Relaxed structures: Cu2HgSnTe4

In Cu2HgSnTe4, one Cu atom in 8 was replaced by Be or B. All runs used one cell of 32 atoms, in which the atoms and the lattice relaxed.

Be substituting for Cu in Cu2HgSnTe4 (I-42m), 1 in 8, relaxed in r2SCAN:
{"group": "I-4", "cell": {"a": 8.849, "c": 24.792}, "sites": [["Be", "2a", 0, 0, 0], ["Cu", "2b", 0, 0, 0.5], ["Cu", "2c", 0, 0.5, 0.25], ["Cu", "2d", 0, 0.5, 0.75], ["Cu", "4e", 0, 0, 0.2533], ["Cu", "4f", 0, 0.5, 0.5018], ["Hg", "8g", 0.2461, 0.7461, 0.626], ["Sn", "8g", 0.2451, 0.7497, 0.8754], ["Te", "8g", 0.0005, 0.2492, 0.5535], ["Te", "8g", 0.0012, 0.7566, 0.0519], ["Te", "8g", 0.0012, 0.7521, 0.802], ["Te", "8g", 0.0026, 0.7468, 0.3054]]}

Be substituting for Cu in Cu2HgSnTe4 (I-42m), 1 in 8, relaxed in PBEsol:
{"group": "I-4", "cell": {"a": 8.767, "c": 24.572}, "sites": [["Be", "2a", 0, 0, 0], ["Cu", "2b", 0, 0, 0.5], ["Cu", "2c", 0, 0.5, 0.25], ["Cu", "2d", 0, 0.5, 0.75], ["Cu", "4e", 0, 0, 0.2534], ["Cu", "4f", 0, 0.5, 0.5018], ["Hg", "8g", 0.2458, 0.2521, 0.8742], ["Sn", "8g", 0.2451, 0.7493, 0.8753], ["Te", "8g", 0.0004, 0.2477, 0.8012], ["Te", "8g", 0.0008, 0.7467, 0.3048], ["Te", "8g", 0.0014, 0.751, 0.5531], ["Te", "8g", 0.002, 0.756, 0.0513]]}

B substituting for Cu in Cu2HgSnTe4 (I-42m), 1 in 8, relaxed in r2SCAN:
{"group": "I-4", "cell": {"a": 8.814, "c": 25.006}, "sites": [["B", "2a", 0, 0, 0], ["Cu", "2b", 0, 0, 0.5], ["Cu", "2c", 0, 0.5, 0.25], ["Cu", "2d", 0, 0.5, 0.75], ["Cu", "4e", 0, 0, 0.2563], ["Cu", "4f", 0, 0.5, 0.5062], ["Hg", "8g", 0.2399, 0.2581, 0.8704], ["Sn", "8g", 0.2432, 0.7535, 0.8779], ["Te", "8g", 0.0034, 0.7438, 0.3065], ["Te", "8g", 0.0053, 0.7529, 0.5541], ["Te", "8g", 0.0067, 0.7539, 0.8004], ["Te", "8g", 0.0134, 0.7723, 0.0481]]}

B substituting for Cu in Cu2HgSnTe4 (I-42m), 1 in 8, relaxed in PBEsol:
{"group": "I-4", "cell": {"a": 8.724, "c": 24.791}, "sites": [["B", "2a", 0, 0, 0], ["Cu", "2b", 0, 0, 0.5], ["Cu", "2c", 0, 0.5, 0.25], ["Cu", "2d", 0, 0.5, 0.75], ["Cu", "4e", 0, 0, 0.2567], ["Cu", "4f", 0, 0.5, 0.5058], ["Hg", "8g", 0.2391, 0.2546, 0.8717], ["Sn", "8g", 0.2431, 0.7543, 0.8773], ["Te", "8g", 0.0004, 0.7436, 0.3061], ["Te", "8g", 0.0042, 0.7543, 0.7995], ["Te", "8g", 0.0053, 0.7531, 0.5536], ["Te", "8g", 0.0136, 0.77, 0.0472]]}
